Relaxed structures: K2CuFeH6

In K2CuFeH6, every Cu atom was replaced by Li, Ag or Au. Each began in the structure of K2CuFeH6, and the atoms and the lattice relaxed within its symmetry.

K2CuFeH6 (P4/mmm), spin-polarized, relaxed in PBE (GPAW):
{"group": "P4/mmm", "cell": {"a": 3.5, "c": 9.209}, "sites": [["Cu", "1a", 0, 0, 0], ["Fe", "1b", 0, 0, 0.5], ["H", "2e", 0, 0.5, 0.5], ["H", "2f", 0, 0.5, 0], ["H", "2g", 0, 0, 0.3235], ["K", "2h", 0.5, 0.5, 0.2513]]}

K2CuFeH6 (P4/mmm), spin-polarized, relaxed in AM05 (VASP):
{"group": "P4/mmm", "cell": {"a": 3.457, "c": 9.1}, "sites": [["Cu", "1a", 0, 0, 0], ["Fe", "1b", 0, 0, 0.5], ["H", "2e", 0, 0.5, 0.5], ["H", "2f", 0, 0.5, 0], ["H", "2g", 0, 0, 0.3231], ["K", "2h", 0.5, 0.5, 0.2515]]}

K2CuFeH6 (P4/mmm), spin-polarized, relaxed in PBEsol (SIESTA):
{"group": "P4/mmm", "cell": {"a": 3.469, "c": 8.746}, "sites": [["Cu", "1a", 0, 0, 0], ["Fe", "1b", 0, 0, 0.5], ["H", "2e", 0, 0.5, 0.5], ["H", "2f", 0, 0.5, 0], ["H", "2g", 0, 0, 0.3153], ["K", "2h", 0.5, 0.5, 0.2482]]}

K2LiFeH6 (P4/mmm), spin-polarized, relaxed in AM05 (VASP):
{"group": "P4/mmm", "cell": {"a": 3.601, "c": 8.773}, "sites": [["Fe", "1b", 0, 0, 0.5], ["H", "2e", 0, 0.5, 0.5], ["H", "2f", 0, 0.5, 0], ["H", "2g", 0, 0, 0.3172], ["K", "2h", 0.5, 0.5, 0.2367], ["Li", "1a", 0, 0, 0]]}

K2LiFeH6 (P4/mmm), spin-polarized, relaxed in PBEsol (SIESTA):
{"group": "P4/mmm", "cell": {"a": 3.64, "c": 8.519}, "sites": [["Fe", "1b", 0, 0, 0.5], ["H", "2e", 0, 0.5, 0.5], ["H", "2f", 0, 0.5, 0], ["H", "2g", 0, 0, 0.3111], ["K", "2h", 0.5, 0.5, 0.2368], ["Li", "1a", 0, 0, 0]]}

K2AgFeH6 (P4/mmm), spin-polarized, relaxed in AM05 (VASP):
{"group": "P4/mmm", "cell": {"a": 3.601, "c": 9.1}, "sites": [["Ag", "1a", 0, 0, 0], ["Fe", "1b", 0, 0, 0.5], ["H", "2e", 0, 0.5, 0.5], ["H", "2f", 0, 0.5, 0], ["H", "2g", 0, 0, 0.3224], ["K", "2h", 0.5, 0.5, 0.2606]]}

K2AgFeH6 (P4/mmm), spin-polarized, relaxed in PBEsol (SIESTA):
{"group": "P4/mmm", "cell": {"a": 3.632, "c": 8.732}, "sites": [["Ag", "1a", 0, 0, 0], ["Fe", "1b", 0, 0, 0.5], ["H", "2e", 0, 0.5, 0.5], ["H", "2f", 0, 0.5, 0], ["H", "2g", 0, 0, 0.314], ["K", "2h", 0.5, 0.5, 0.2576]]}

K2AuFeH6 (P4/mmm), spin-polarized, relaxed in AM05 (VASP):
{"group": "P4/mmm", "cell": {"a": 3.584, "c": 9.321}, "sites": [["Au", "1a", 0, 0, 0], ["Fe", "1b", 0, 0, 0.5], ["H", "2e", 0, 0.5, 0.5], ["H", "2f", 0, 0.5, 0], ["H", "2g", 0, 0, 0.3276], ["K", "2h", 0.5, 0.5, 0.2582]]}

K2AuFeH6 (P4/mmm), spin-polarized, relaxed in PBEsol (SIESTA):
{"group": "P4/mmm", "cell": {"a": 3.595, "c": 8.977}, "sites": [["Au", "1a", 0, 0, 0], ["Fe", "1b", 0, 0, 0.5], ["H", "2e", 0, 0.5, 0.5], ["H", "2f", 0, 0.5, 0], ["H", "2g", 0, 0, 0.3201], ["K", "2h", 0.5, 0.5, 0.2562]]}
